Relaxed structures: C6H10S2

Biaxial strain was applied to C6H10S2 in the (001) plane. Positive strain is tensile. Indices refer to the conventional cell of the ordered crystal (P21/c). The atoms and the rest of the lattice relaxed, so that the only stress is the imposed one.

C6H10S2 (P21/c), relaxed in HSE06+D3 (VASP):
{"group": "P2_1/c", "cell": {"a": 5.255, "b": 13.847, "c": 11.47, "beta": 111.14}, "sites": [["C", "4e", 0.0826, 0.6489, 0.9158], ["C", "4e", 0.2148, 0.5646, 0.8818], ["C", "4e", 0.2528, 0.5892, 0.3944], ["C", "4e", 0.3394, 0.569, 0.7998], ["C", "4e", 0.3494, 0.1614, 0.9396], ["C", "4e", 0.4807, 0.6408, 0.4284], ["H", "4e", 0.0717, 0.711, 0.8561], ["H", "4e", 0.1239, 0.132, 0.5879], ["H", "4e", 0.1303, 0.5767, 0.2971], ["H", "4e", 0.1321, 0.1505, 0.9212], ["H", "4e", 0.182, 0.5572, 0.4636], ["H", "4e", 0.2118, 0.0028, 0.4298], ["H", "4e", 0.3463, 0.6361, 0.7521], ["H", "4e", 0.4061, 0.1163, 0.8751], ["H", "4e", 0.4361, 0.5062, 0.7774], ["H", "4e", 0.4513, 0.1723, 0.1422], ["S", "4e", 0.2492, 0.6851, 0.0789], ["S", "4e", 0.359, 0.2121, 0.3974]]}

C6H10S2 (P21/c), relaxed in rVV10 (our DFT code):
{"group": "P2_1/c", "cell": {"a": 5.228, "b": 13.658, "c": 11.329, "beta": 111.16}, "sites": [["C", "4e", 0.0756, 0.6456, 0.9144], ["C", "4e", 0.2164, 0.5618, 0.8802], ["C", "4e", 0.2411, 0.5895, 0.3932], ["C", "4e", 0.3444, 0.1573, 0.9388], ["C", "4e", 0.3497, 0.5693, 0.7994], ["C", "4e", 0.4781, 0.6388, 0.4272], ["H", "4e", 0.0607, 0.7098, 0.8544], ["H", "4e", 0.1124, 0.5788, 0.2944], ["H", "4e", 0.1251, 0.1467, 0.9216], ["H", "4e", 0.1307, 0.1263, 0.5877], ["H", "4e", 0.1694, 0.5577, 0.4642], ["H", "4e", 0.2144, 0.008, 0.4272], ["H", "4e", 0.3557, 0.6388, 0.7526], ["H", "4e", 0.4009, 0.1115, 0.8727], ["H", "4e", 0.453, 0.1701, 0.1452], ["H", "4e", 0.4535, 0.5067, 0.7768], ["S", "4e", 0.2469, 0.6836, 0.0837], ["S", "4e", 0.3507, 0.2116, 0.3924]]}

C6H10S2 (P21/c), relaxed in r2SCAN+D3(BJ) (our DFT code):
{"group": "P2_1/c", "cell": {"a": 5.255, "b": 13.672, "c": 11.287, "beta": 111.18}, "sites": [["C", "4e", 0.0769, 0.6482, 0.9136], ["C", "4e", 0.2109, 0.5629, 0.8804], ["C", "4e", 0.2513, 0.5886, 0.3947], ["C", "4e", 0.3429, 0.5682, 0.7998], ["C", "4e", 0.3455, 0.1602, 0.9381], ["C", "4e", 0.4804, 0.6405, 0.4281], ["H", "4e", 0.0684, 0.7113, 0.8536], ["H", "4e", 0.1249, 0.577, 0.2962], ["H", "4e", 0.1284, 0.1506, 0.9207], ["H", "4e", 0.1293, 0.1313, 0.5897], ["H", "4e", 0.1848, 0.5555, 0.4661], ["H", "4e", 0.2048, 0.0056, 0.428], ["H", "4e", 0.3523, 0.6368, 0.753], ["H", "4e", 0.3999, 0.1145, 0.872], ["H", "4e", 0.4421, 0.505, 0.7777], ["H", "4e", 0.4548, 0.1732, 0.1442], ["S", "4e", 0.246, 0.6851, 0.0815], ["S", "4e", 0.3583, 0.2104, 0.3944]]}

C6H10S2 (P21/c), relaxed in r2SCAN+rVV10 (our DFT code):
{"group": "P2_1/c", "cell": {"a": 5.248, "b": 13.636, "c": 11.273, "beta": 111.19}, "sites": [["C", "4e", 0.0766, 0.6483, 0.9133], ["C", "4e", 0.2108, 0.5626, 0.8806], ["C", "4e", 0.2521, 0.5888, 0.394], ["C", "4e", 0.3433, 0.5675, 0.7999], ["C", "4e", 0.3438, 0.1599, 0.9379], ["C", "4e", 0.4826, 0.6404, 0.4279], ["H", "4e", 0.0691, 0.7116, 0.853], ["H", "4e", 0.1257, 0.5774, 0.2951], ["H", "4e", 0.1259, 0.1503, 0.92], ["H", "4e", 0.1305, 0.1317, 0.5903], ["H", "4e", 0.1844, 0.5558, 0.4653], ["H", "4e", 0.2044, 0.0061, 0.4287], ["H", "4e", 0.3528, 0.6362, 0.7527], ["H", "4e", 0.3992, 0.114, 0.8719], ["H", "4e", 0.4428, 0.504, 0.7781], ["H", "4e", 0.4512, 0.1731, 0.1443], ["S", "4e", 0.2457, 0.6855, 0.0814], ["S", "4e", 0.3573, 0.2102, 0.3942]]}

C6H10S2 (P21/c), -1.5% biaxial strain in the (001) plane, relaxed in HSE06+D3 (VASP):
{"group": "P2_1/c", "cell": {"a": 5.176, "b": 13.634, "c": 11.598, "beta": 110.84}, "sites": [["C", "4e", 0.0736, 0.6478, 0.9193], ["C", "4e", 0.2136, 0.5651, 0.8831], ["C", "4e", 0.2414, 0.589, 0.3935], ["C", "4e", 0.3403, 0.5736, 0.8022], ["C", "4e", 0.3574, 0.1589, 0.9392], ["C", "4e", 0.4755, 0.6396, 0.4296], ["H", "4e", 0.0558, 0.712, 0.861], ["H", "4e", 0.1205, 0.5773, 0.297], ["H", "4e", 0.1334, 0.1277, 0.5836], ["H", "4e", 0.1369, 0.1464, 0.9193], ["H", "4e", 0.1631, 0.5571, 0.4603], ["H", "4e", 0.2145, 0.0048, 0.4283], ["H", "4e", 0.3439, 0.6433, 0.7575], ["H", "4e", 0.422, 0.1133, 0.8773], ["H", "4e", 0.443, 0.5119, 0.778], ["H", "4e", 0.4491, 0.1711, 0.1387], ["S", "4e", 0.241, 0.6834, 0.0805], ["S", "4e", 0.3622, 0.2128, 0.3959]]}

C6H10S2 (P21/c), -1.5% biaxial strain in the (001) plane, relaxed in rVV10 (our DFT code):
{"group": "P2_1/c", "cell": {"a": 5.149, "b": 13.453, "c": 11.432, "beta": 110.62}, "sites": [["C", "4e", 0.0666, 0.6453, 0.9185], ["C", "4e", 0.211, 0.5615, 0.8827], ["C", "4e", 0.2339, 0.5894, 0.3947], ["C", "4e", 0.3446, 0.5708, 0.8018], ["C", "4e", 0.3513, 0.156, 0.9364], ["C", "4e", 0.4751, 0.6388, 0.4303], ["H", "4e", 0.0513, 0.7113, 0.8603], ["H", "4e", 0.1078, 0.5791, 0.2966], ["H", "4e", 0.1288, 0.1441, 0.9175], ["H", "4e", 0.1425, 0.1249, 0.584], ["H", "4e", 0.1563, 0.557, 0.4636], ["H", "4e", 0.2106, 0.0099, 0.4283], ["H", "4e", 0.3489, 0.642, 0.7564], ["H", "4e", 0.4155, 0.1095, 0.8728], ["H", "4e", 0.4495, 0.1708, 0.1398], ["H", "4e", 0.4506, 0.508, 0.7779], ["S", "4e", 0.2362, 0.6821, 0.0863], ["S", "4e", 0.3557, 0.2113, 0.3891]]}

C6H10S2 (P21/c), -1.5% biaxial strain in the (001) plane, relaxed in r2SCAN+D3(BJ) (our DFT code):
{"group": "P2_1/c", "cell": {"a": 5.167, "b": 13.45, "c": 11.427, "beta": 110.77}, "sites": [["C", "4e", 0.0693, 0.6464, 0.9179], ["C", "4e", 0.2109, 0.5625, 0.8826], ["C", "4e", 0.2396, 0.5895, 0.3946], ["C", "4e", 0.342, 0.5713, 0.8017], ["C", "4e", 0.3523, 0.1576, 0.937], ["C", "4e", 0.4771, 0.6393, 0.4302], ["H", "4e", 0.0539, 0.7115, 0.8593], ["H", "4e", 0.1151, 0.5789, 0.297], ["H", "4e", 0.1317, 0.1458, 0.9178], ["H", "4e", 0.1377, 0.1264, 0.5844], ["H", "4e", 0.1635, 0.5572, 0.4633], ["H", "4e", 0.2111, 0.0082, 0.4285], ["H", "4e", 0.3459, 0.642, 0.7566], ["H", "4e", 0.4159, 0.1115, 0.8738], ["H", "4e", 0.4464, 0.5087, 0.778], ["H", "4e", 0.4488, 0.1714, 0.1395], ["S", "4e", 0.2391, 0.6831, 0.0836], ["S", "4e", 0.36, 0.2109, 0.3927]]}

C6H10S2 (P21/c), -1.5% biaxial strain in the (001) plane, relaxed in r2SCAN+rVV10 (our DFT code):
{"group": "P2_1/c", "cell": {"a": 5.165, "b": 13.422, "c": 11.373, "beta": 110.73}, "sites": [["C", "4e", 0.0709, 0.6467, 0.9163], ["C", "4e", 0.2123, 0.5619, 0.8819], ["C", "4e", 0.2435, 0.5888, 0.3938], ["C", "4e", 0.3427, 0.5696, 0.8002], ["C", "4e", 0.3486, 0.1579, 0.9376], ["C", "4e", 0.4802, 0.6394, 0.429], ["H", "4e", 0.0582, 0.7119, 0.8575], ["H", "4e", 0.1188, 0.5777, 0.2958], ["H", "4e", 0.1276, 0.1466, 0.9185], ["H", "4e", 0.1372, 0.1274, 0.5863], ["H", "4e", 0.169, 0.5562, 0.4633], ["H", "4e", 0.2122, 0.0086, 0.4292], ["H", "4e", 0.3466, 0.64, 0.7538], ["H", "4e", 0.4114, 0.1116, 0.8738], ["H", "4e", 0.4464, 0.5063, 0.777], ["H", "4e", 0.4465, 0.1718, 0.1413], ["S", "4e", 0.2397, 0.6835, 0.0827], ["S", "4e", 0.3582, 0.2103, 0.3931]]}

C6H10S2 (P21/c), -0.75% biaxial strain in the (001) plane, relaxed in HSE06+D3 (VASP):
{"group": "P2_1/c", "cell": {"a": 5.216, "b": 13.738, "c": 11.539, "beta": 111.01}, "sites": [["C", "4e", 0.0817, 0.6485, 0.9147], ["C", "4e", 0.2169, 0.5647, 0.8796], ["C", "4e", 0.2551, 0.5893, 0.392], ["C", "4e", 0.3413, 0.5706, 0.7977], ["C", "4e", 0.3476, 0.1614, 0.9412], ["C", "4e", 0.4846, 0.6413, 0.4271], ["H", "4e", 0.0689, 0.7117, 0.8561], ["H", "4e", 0.1256, 0.1303, 0.589], ["H", "4e", 0.1286, 0.15, 0.9218], ["H", "4e", 0.1342, 0.5771, 0.2951], ["H", "4e", 0.1814, 0.5568, 0.4599], ["H", "4e", 0.2158, 0.0039, 0.4265], ["H", "4e", 0.3466, 0.6389, 0.7512], ["H", "4e", 0.4081, 0.1159, 0.8782], ["H", "4e", 0.4395, 0.508, 0.7742], ["H", "4e", 0.4442, 0.1734, 0.1421], ["S", "4e", 0.248, 0.684, 0.0771], ["S", "4e", 0.357, 0.2113, 0.3985]]}

C6H10S2 (P21/c), -0.75% biaxial strain in the (001) plane, relaxed in rVV10 (our DFT code):
{"group": "P2_1/c", "cell": {"a": 5.188, "b": 13.555, "c": 11.367, "beta": 110.79}, "sites": [["C", "4e", 0.0686, 0.6455, 0.9177], ["C", "4e", 0.2115, 0.5615, 0.8833], ["C", "4e", 0.2325, 0.5893, 0.3956], ["C", "4e", 0.3445, 0.5693, 0.802], ["C", "4e", 0.3515, 0.1562, 0.9367], ["C", "4e", 0.4717, 0.6384, 0.4299], ["H", "4e", 0.0541, 0.7104, 0.8584], ["H", "4e", 0.1044, 0.5789, 0.2973], ["H", "4e", 0.131, 0.1452, 0.9195], ["H", "4e", 0.1392, 0.1258, 0.5846], ["H", "4e", 0.1584, 0.5572, 0.4659], ["H", "4e", 0.211, 0.0088, 0.4304], ["H", "4e", 0.349, 0.6393, 0.7551], ["H", "4e", 0.4104, 0.1099, 0.8715], ["H", "4e", 0.4496, 0.5064, 0.7793], ["H", "4e", 0.457, 0.1701, 0.1418], ["S", "4e", 0.2379, 0.6833, 0.0862], ["S", "4e", 0.3571, 0.212, 0.3895]]}

C6H10S2 (P21/c), -0.75% biaxial strain in the (001) plane, relaxed in r2SCAN+D3(BJ) (our DFT code):
{"group": "P2_1/c", "cell": {"a": 5.207, "b": 13.552, "c": 11.346, "beta": 110.93}, "sites": [["C", "4e", 0.0735, 0.6473, 0.9156], ["C", "4e", 0.2117, 0.5624, 0.8817], ["C", "4e", 0.2455, 0.5885, 0.3945], ["C", "4e", 0.3422, 0.5689, 0.8004], ["C", "4e", 0.3489, 0.1588, 0.9378], ["C", "4e", 0.4782, 0.6399, 0.4288], ["H", "4e", 0.0626, 0.7113, 0.8561], ["H", "4e", 0.12, 0.5774, 0.2964], ["H", "4e", 0.1299, 0.1483, 0.9198], ["H", "4e", 0.1336, 0.129, 0.5876], ["H", "4e", 0.1754, 0.5552, 0.4646], ["H", "4e", 0.2093, 0.007, 0.4293], ["H", "4e", 0.3481, 0.6383, 0.7536], ["H", "4e", 0.4073, 0.1126, 0.8731], ["H", "4e", 0.4438, 0.5058, 0.7778], ["H", "4e", 0.4533, 0.1729, 0.1423], ["S", "4e", 0.2418, 0.6843, 0.0823], ["S", "4e", 0.3594, 0.2108, 0.3933]]}

C6H10S2 (P21/c), -0.75% biaxial strain in the (001) plane, relaxed in r2SCAN+rVV10 (our DFT code):
{"group": "P2_1/c", "cell": {"a": 5.204, "b": 13.524, "c": 11.318, "beta": 110.94}, "sites": [["C", "4e", 0.0725, 0.6476, 0.9155], ["C", "4e", 0.21, 0.5622, 0.8818], ["C", "4e", 0.2461, 0.5886, 0.3952], ["C", "4e", 0.3417, 0.5685, 0.8007], ["C", "4e", 0.3475, 0.1589, 0.9367], ["C", "4e", 0.4796, 0.6399, 0.4296], ["H", "4e", 0.0631, 0.7118, 0.8561], ["H", "4e", 0.1202, 0.5775, 0.2967], ["H", "4e", 0.128, 0.1484, 0.9183], ["H", "4e", 0.1355, 0.1297, 0.5879], ["H", "4e", 0.1755, 0.5556, 0.4657], ["H", "4e", 0.2064, 0.0074, 0.4295], ["H", "4e", 0.3485, 0.6381, 0.7539], ["H", "4e", 0.4063, 0.1127, 0.8717], ["H", "4e", 0.4432, 0.505, 0.778], ["H", "4e", 0.4511, 0.1727, 0.1417], ["S", "4e", 0.2412, 0.6844, 0.0829], ["S", "4e", 0.3591, 0.2103, 0.3926]]}

C6H10S2 (P21/c), +0.75% biaxial strain in the (001) plane, relaxed in HSE06+D3 (VASP):
{"group": "P2_1/c", "cell": {"a": 5.294, "b": 13.946, "c": 11.437, "beta": 111.51}, "sites": [["C", "4e", 0.0858, 0.6485, 0.9147], ["C", "4e", 0.2178, 0.5654, 0.8801], ["C", "4e", 0.2527, 0.59, 0.3935], ["C", "4e", 0.3438, 0.5709, 0.7991], ["C", "4e", 0.3476, 0.1617, 0.941], ["C", "4e", 0.48, 0.6409, 0.4267], ["H", "4e", 0.0708, 0.7102, 0.8542], ["H", "4e", 0.118, 0.1306, 0.5882], ["H", "4e", 0.1281, 0.5776, 0.2959], ["H", "4e", 0.1319, 0.1511, 0.9235], ["H", "4e", 0.1841, 0.5585, 0.4635], ["H", "4e", 0.2149, 0.0021, 0.4272], ["H", "4e", 0.351, 0.6381, 0.7523], ["H", "4e", 0.4012, 0.1171, 0.8755], ["H", "4e", 0.4418, 0.5093, 0.7762], ["H", "4e", 0.4548, 0.1718, 0.1449], ["S", "4e", 0.2552, 0.6848, 0.0783], ["S", "4e", 0.3561, 0.2124, 0.3991]]}

C6H10S2 (P21/c), +0.75% biaxial strain in the (001) plane, relaxed in rVV10 (our DFT code):
{"group": "P2_1/c", "cell": {"a": 5.267, "b": 13.76, "c": 11.286, "beta": 111.43}, "sites": [["C", "4e", 0.0793, 0.6459, 0.9129], ["C", "4e", 0.2173, 0.5622, 0.8789], ["C", "4e", 0.2452, 0.5897, 0.3925], ["C", "4e", 0.3418, 0.1582, 0.9396], ["C", "4e", 0.3498, 0.5689, 0.798], ["C", "4e", 0.4797, 0.6393, 0.4259], ["H", "4e", 0.0649, 0.7095, 0.8523], ["H", "4e", 0.1158, 0.5786, 0.2933], ["H", "4e", 0.1241, 0.1478, 0.9226], ["H", "4e", 0.1257, 0.1274, 0.5889], ["H", "4e", 0.1765, 0.558, 0.4643], ["H", "4e", 0.2142, 0.0069, 0.4263], ["H", "4e", 0.3566, 0.6377, 0.7509], ["H", "4e", 0.3961, 0.1131, 0.8725], ["H", "4e", 0.4518, 0.5064, 0.7757], ["H", "4e", 0.4543, 0.1704, 0.1474], ["S", "4e", 0.2525, 0.6839, 0.083], ["S", "4e", 0.3482, 0.2115, 0.3938]]}

C6H10S2 (P21/c), +0.75% biaxial strain in the (001) plane, relaxed in r2SCAN+D3(BJ) (our DFT code):
{"group": "P2_1/c", "cell": {"a": 5.286, "b": 13.757, "c": 11.282, "beta": 111.52}, "sites": [["C", "4e", 0.0812, 0.6472, 0.9127], ["C", "4e", 0.2166, 0.5634, 0.8791], ["C", "4e", 0.2505, 0.5898, 0.3935], ["C", "4e", 0.344, 0.1601, 0.9393], ["C", "4e", 0.3465, 0.5697, 0.7983], ["C", "4e", 0.4808, 0.6402, 0.4268], ["H", "4e", 0.0677, 0.71, 0.852], ["H", "4e", 0.1222, 0.1292, 0.5894], ["H", "4e", 0.1233, 0.5783, 0.2947], ["H", "4e", 0.128, 0.1501, 0.9218], ["H", "4e", 0.1833, 0.5583, 0.4651], ["H", "4e", 0.2134, 0.005, 0.4267], ["H", "4e", 0.3534, 0.6382, 0.7517], ["H", "4e", 0.3971, 0.1152, 0.8725], ["H", "4e", 0.4469, 0.5076, 0.776], ["H", "4e", 0.4542, 0.1715, 0.146], ["S", "4e", 0.253, 0.6848, 0.0808], ["S", "4e", 0.3543, 0.2108, 0.3961]]}

C6H10S2 (P21/c), +0.75% biaxial strain in the (001) plane, relaxed in r2SCAN+rVV10 (our DFT code):
{"group": "P2_1/c", "cell": {"a": 5.283, "b": 13.728, "c": 11.241, "beta": 111.44}, "sites": [["C", "4e", 0.0817, 0.6478, 0.9122], ["C", "4e", 0.2152, 0.5629, 0.879], ["C", "4e", 0.2543, 0.589, 0.3944], ["C", "4e", 0.3408, 0.1606, 0.9389], ["C", "4e", 0.3443, 0.568, 0.7973], ["C", "4e", 0.4835, 0.6403, 0.427], ["H", "4e", 0.0707, 0.7105, 0.8512], ["H", "4e", 0.1231, 0.1307, 0.5905], ["H", "4e", 0.1247, 0.1509, 0.922], ["H", "4e", 0.1263, 0.5769, 0.2955], ["H", "4e", 0.1894, 0.5568, 0.4668], ["H", "4e", 0.2119, 0.0052, 0.4279], ["H", "4e", 0.351, 0.6362, 0.7493], ["H", "4e", 0.3938, 0.1155, 0.8717], ["H", "4e", 0.4433, 0.505, 0.7752], ["H", "4e", 0.4533, 0.1721, 0.1465], ["S", "4e", 0.2534, 0.6852, 0.0809], ["S", "4e", 0.353, 0.2102, 0.3962]]}

C6H10S2 (P21/c), +1.5% biaxial strain in the (001) plane, relaxed in HSE06+D3 (VASP):
{"group": "P2_1/c", "cell": {"a": 5.334, "b": 14.05, "c": 11.415, "beta": 111.83}, "sites": [["C", "4e", 0.0902, 0.6489, 0.9131], ["C", "4e", 0.2202, 0.5658, 0.8793], ["C", "4e", 0.2545, 0.5901, 0.3927], ["C", "4e", 0.346, 0.5703, 0.7986], ["C", "4e", 0.3464, 0.162, 0.9418], ["C", "4e", 0.4799, 0.6409, 0.4256], ["H", "4e", 0.0757, 0.7098, 0.852], ["H", "4e", 0.1126, 0.1319, 0.59], ["H", "4e", 0.129, 0.5776, 0.2949], ["H", "4e", 0.1322, 0.1513, 0.9243], ["H", "4e", 0.1883, 0.5589, 0.4634], ["H", "4e", 0.2159, 0.0009, 0.4269], ["H", "4e", 0.3543, 0.6366, 0.7515], ["H", "4e", 0.3981, 0.118, 0.8755], ["H", "4e", 0.4425, 0.5085, 0.7767], ["H", "4e", 0.4573, 0.1714, 0.1467], ["S", "4e", 0.2599, 0.6856, 0.0771], ["S", "4e", 0.354, 0.2129, 0.4002]]}

C6H10S2 (P21/c), +1.5% biaxial strain in the (001) plane, relaxed in rVV10 (our DFT code):
{"group": "P2_1/c", "cell": {"a": 5.306, "b": 13.863, "c": 11.244, "beta": 111.69}, "sites": [["C", "4e", 0.0831, 0.6462, 0.9108], ["C", "4e", 0.2191, 0.5624, 0.8777], ["C", "4e", 0.2484, 0.5898, 0.3925], ["C", "4e", 0.3388, 0.1589, 0.9404], ["C", "4e", 0.3517, 0.5681, 0.7971], ["C", "4e", 0.4809, 0.6393, 0.4249], ["H", "4e", 0.0693, 0.709, 0.8495], ["H", "4e", 0.1176, 0.5785, 0.2929], ["H", "4e", 0.1208, 0.1286, 0.591], ["H", "4e", 0.1227, 0.1492, 0.9243], ["H", "4e", 0.1825, 0.5584, 0.4653], ["H", "4e", 0.2147, 0.0058, 0.4259], ["H", "4e", 0.3601, 0.6359, 0.7493], ["H", "4e", 0.3893, 0.1142, 0.872], ["H", "4e", 0.4525, 0.5055, 0.7757], ["H", "4e", 0.4563, 0.17, 0.1495], ["S", "4e", 0.2568, 0.6847, 0.0816], ["S", "4e", 0.3465, 0.2115, 0.3953]]}

C6H10S2 (P21/c), +1.5% biaxial strain in the (001) plane, relaxed in r2SCAN+D3(BJ) (our DFT code):
{"group": "P2_1/c", "cell": {"a": 5.325, "b": 13.86, "c": 11.253, "beta": 111.76}, "sites": [["C", "4e", 0.0849, 0.6477, 0.911], ["C", "4e", 0.2182, 0.5638, 0.8781], ["C", "4e", 0.2537, 0.5901, 0.3934], ["C", "4e", 0.3418, 0.1607, 0.94], ["C", "4e", 0.3485, 0.5693, 0.7977], ["C", "4e", 0.482, 0.6403, 0.4259], ["H", "4e", 0.072, 0.7097, 0.8497], ["H", "4e", 0.1177, 0.1305, 0.5914], ["H", "4e", 0.1259, 0.5784, 0.2944], ["H", "4e", 0.1274, 0.151, 0.9229], ["H", "4e", 0.1889, 0.5588, 0.4657], ["H", "4e", 0.2137, 0.0038, 0.4263], ["H", "4e", 0.3566, 0.6369, 0.7506], ["H", "4e", 0.3924, 0.1163, 0.8723], ["H", "4e", 0.4476, 0.5071, 0.7762], ["H", "4e", 0.4555, 0.1712, 0.1476], ["S", "4e", 0.257, 0.6855, 0.0796], ["S", "4e", 0.3528, 0.211, 0.3974]]}

C6H10S2 (P21/c), +1.5% biaxial strain in the (001) plane, relaxed in r2SCAN+rVV10 (our DFT code):
{"group": "P2_1/c", "cell": {"a": 5.322, "b": 13.83, "c": 11.2, "beta": 111.68}, "sites": [["C", "4e", 0.0848, 0.6483, 0.9105], ["C", "4e", 0.2159, 0.5632, 0.8781], ["C", "4e", 0.2583, 0.5893, 0.3948], ["C", "4e", 0.338, 0.1616, 0.9389], ["C", "4e", 0.3449, 0.5673, 0.7966], ["C", "4e", 0.485, 0.6408, 0.4267], ["H", "4e", 0.076, 0.7103, 0.849], ["H", "4e", 0.1193, 0.1323, 0.5925], ["H", "4e", 0.1233, 0.1528, 0.9225], ["H", "4e", 0.1299, 0.577, 0.2955], ["H", "4e", 0.1961, 0.5574, 0.4682], ["H", "4e", 0.2107, 0.004, 0.4276], ["H", "4e", 0.3533, 0.6346, 0.7481], ["H", "4e", 0.3867, 0.1168, 0.8703], ["H", "4e", 0.4423, 0.5043, 0.7751], ["H", "4e", 0.4543, 0.1722, 0.1477], ["S", "4e", 0.2563, 0.6858, 0.08], ["S", "4e", 0.3522, 0.2099, 0.3966]]}

C6H10S2 (P21/c), +1.5% biaxial strain in the (001) plane, other dimensions held, relaxed in HSE06+D3 (VASP):
{"group": "P2_1/c", "cell": {"a": 5.334, "b": 14.05, "c": 11.495, "beta": 111.49}, "sites": [["C", "4e", 0.0883, 0.649, 0.9132], ["C", "4e", 0.2175, 0.5656, 0.8796], ["C", "4e", 0.2574, 0.5895, 0.3928], ["C", "4e", 0.3398, 0.5693, 0.7978], ["C", "4e", 0.3498, 0.163, 0.9426], ["C", "4e", 0.4797, 0.6418, 0.4257], ["H", "4e", 0.0765, 0.71, 0.853], ["H", "4e", 0.1151, 0.1325, 0.5902], ["H", "4e", 0.135, 0.5766, 0.2957], ["H", "4e", 0.1356, 0.1524, 0.9248], ["H", "4e", 0.1915, 0.5574, 0.4626], ["H", "4e", 0.2144, 0.0008, 0.4278], ["H", "4e", 0.3469, 0.6353, 0.7499], ["H", "4e", 0.4031, 0.1189, 0.8773], ["H", "4e", 0.4343, 0.5072, 0.7756], ["H", "4e", 0.4572, 0.1733, 0.1456], ["S", "4e", 0.2559, 0.6853, 0.0761], ["S", "4e", 0.3584, 0.212, 0.4013]]}

C6H10S2 (P21/c), +1.5% biaxial strain in the (001) plane, other dimensions held, relaxed in rVV10 (our DFT code):
{"group": "P2_1/c", "cell": {"a": 5.306, "b": 13.863, "c": 11.353, "beta": 111.45}, "sites": [["C", "4e", 0.0791, 0.6462, 0.9145], ["C", "4e", 0.2152, 0.5626, 0.881], ["C", "4e", 0.2457, 0.5896, 0.3947], ["C", "4e", 0.3451, 0.1592, 0.9391], ["C", "4e", 0.3454, 0.5684, 0.8], ["C", "4e", 0.4764, 0.64, 0.4274], ["H", "4e", 0.0655, 0.7091, 0.854], ["H", "4e", 0.1168, 0.5783, 0.2961], ["H", "4e", 0.1247, 0.1283, 0.5874], ["H", "4e", 0.1291, 0.1495, 0.9231], ["H", "4e", 0.1799, 0.5572, 0.4664], ["H", "4e", 0.2124, 0.0056, 0.429], ["H", "4e", 0.3522, 0.6362, 0.7522], ["H", "4e", 0.3965, 0.114, 0.8719], ["H", "4e", 0.4459, 0.5059, 0.7783], ["H", "4e", 0.4606, 0.1716, 0.1458], ["S", "4e", 0.251, 0.6844, 0.0835], ["S", "4e", 0.3525, 0.2115, 0.3934]]}

C6H10S2 (P21/c), +1.5% biaxial strain in the (001) plane, other dimensions held, relaxed in r2SCAN+D3(BJ) (our DFT code):
{"group": "P2_1/c", "cell": {"a": 5.325, "b": 13.86, "c": 11.341, "beta": 111.51}, "sites": [["C", "4e", 0.0812, 0.6482, 0.9128], ["C", "4e", 0.2123, 0.5637, 0.88], ["C", "4e", 0.2544, 0.5891, 0.3946], ["C", "4e", 0.342, 0.5683, 0.7998], ["C", "4e", 0.3467, 0.1615, 0.9396], ["C", "4e", 0.4793, 0.6412, 0.4272], ["H", "4e", 0.0723, 0.7103, 0.8525], ["H", "4e", 0.1223, 0.1321, 0.5902], ["H", "4e", 0.1284, 0.577, 0.2965], ["H", "4e", 0.1322, 0.1521, 0.9224], ["H", "4e", 0.1914, 0.5563, 0.4662], ["H", "4e", 0.2062, 0.0037, 0.4279], ["H", "4e", 0.3516, 0.6356, 0.7527], ["H", "4e", 0.3985, 0.1168, 0.8729], ["H", "4e", 0.4393, 0.5056, 0.7783], ["H", "4e", 0.4595, 0.1736, 0.1454], ["S", "4e", 0.2513, 0.6853, 0.08], ["S", "4e", 0.3585, 0.2105, 0.3968]]}

C6H10S2 (P21/c), +1.5% biaxial strain in the (001) plane, other dimensions held, relaxed in r2SCAN+rVV10 (our DFT code):
{"group": "P2_1/c", "cell": {"a": 5.323, "b": 13.83, "c": 11.305, "beta": 111.49}, "sites": [["C", "4e", 0.0815, 0.6488, 0.9128], ["C", "4e", 0.2119, 0.5636, 0.8806], ["C", "4e", 0.2564, 0.589, 0.3948], ["C", "4e", 0.3415, 0.5674, 0.7999], ["C", "4e", 0.3441, 0.1613, 0.9387], ["C", "4e", 0.4818, 0.6412, 0.4276], ["H", "4e", 0.0743, 0.7108, 0.8522], ["H", "4e", 0.1229, 0.1331, 0.5905], ["H", "4e", 0.1292, 0.1521, 0.9215], ["H", "4e", 0.1301, 0.5771, 0.2962], ["H", "4e", 0.1932, 0.5561, 0.4667], ["H", "4e", 0.2054, 0.0037, 0.4293], ["H", "4e", 0.3513, 0.6347, 0.752], ["H", "4e", 0.3958, 0.1163, 0.8718], ["H", "4e", 0.4384, 0.5042, 0.7787], ["H", "4e", 0.4566, 0.1738, 0.1452], ["S", "4e", 0.2512, 0.686, 0.0806], ["S", "4e", 0.3574, 0.2104, 0.3958]]}
